Computed properties of EuHBr (P4/nmm)

The starting structure is a calculated one from the Open Quantum Materials Database.

VASP relaxed the cell in PBEsol, with PBE PAW potentials (H, Br, Eu), a 520 eV cutoff, Gaussian smearing of 0.02 eV. A copy was also relaxed with the hybrid HSE06 (our DFT code) and LDA+U (our DFT code; an effective U of 6 eV on Eu f (orthogonalised atomic orbitals)).

Computing times, on virtual CPUs of a shared AMD EPYC server
Method | k-points | One run
PBEsol (VASP) | 7×7×4 | not given
LDA+U (our DFT code) | 7×7×4 | 18 s on 1 CPU
r2SCAN (our DFT code) | 7×7×4 | 30 s on 1 CPU
SCAN+rVV10 (VASP) | 7×7×4 | not given
B3PW91 (VASP) | 4×4×2 | not given
HSE06 (our DFT code) | 4×4×3 | 51 s on 2 CPUs
One run is the wall time to compute the 6-atom cell from scratch, at fixed geometry with those k-points, plus any analysis of its bands, orbitals and charges, which differs between methods. Semilocal runs correct the energies, forces and stresses of HSE06 (our DFT code) for a coarse k-mesh, and a single run's time leaves them out.

The formation energy's elemental references include the Br2 molecule. PBEsol: Without U the 4f levels lie too near the Fermi level. HSE06: An open 4f shell can settle in one of several states, which need not be the lowest. LDA+U: An open 4f shell can settle in one of several states, which need not be the lowest. The HSE06 k-mesh is coarse, which can put its gap about 0.05 eV off. Bulk EuHBr was computed with parallel spins. At its relaxed geometry under PBEsol, the lower of two antiparallel starts ends within 15 meV per magnetic atom, so the true order is left open.

The crystal is tetragonal (P4/nmm). Its primitive cell in fractional coordinates:
a, b, c = 4.043, 4.043, 7.064 Å; α, β, γ = 90°, 90°, 90°
H 0 0 0
H 0.5 0.5 0
Br 0.5 0 0.6526
Br 0 0.5 0.3474
Eu 0.5 0 0.1848
Eu 0 0.5 0.8152

Band gap (eV): PBEsol gives 0.17, HSE06 gives 2.59, LDA+U gives 2.01
Formation energy (eV/atom): PBEsol gives −1.478, HSE06 gives −1.540
Spin moment per atom (μB): PBEsol gives 2.33, HSE06 gives 2.33, LDA+U gives 2.33
Volume per atom (Å³): PBEsol gives 19.25, HSE06 gives 21.37, LDA+U gives 19.10

The PBEsol gap is so narrow that the bands may be crossed or inverted.

The measured lattice constant a is 4.193 Å (Beck et al., 1982), while PBEsol gives 4.043 Å. The measured lattice constant c is 7.215 Å (Beck et al., 1982), while PBEsol gives 7.064 Å.

At 0 K, PBEsol finds no imaginary vibration at the zone centre.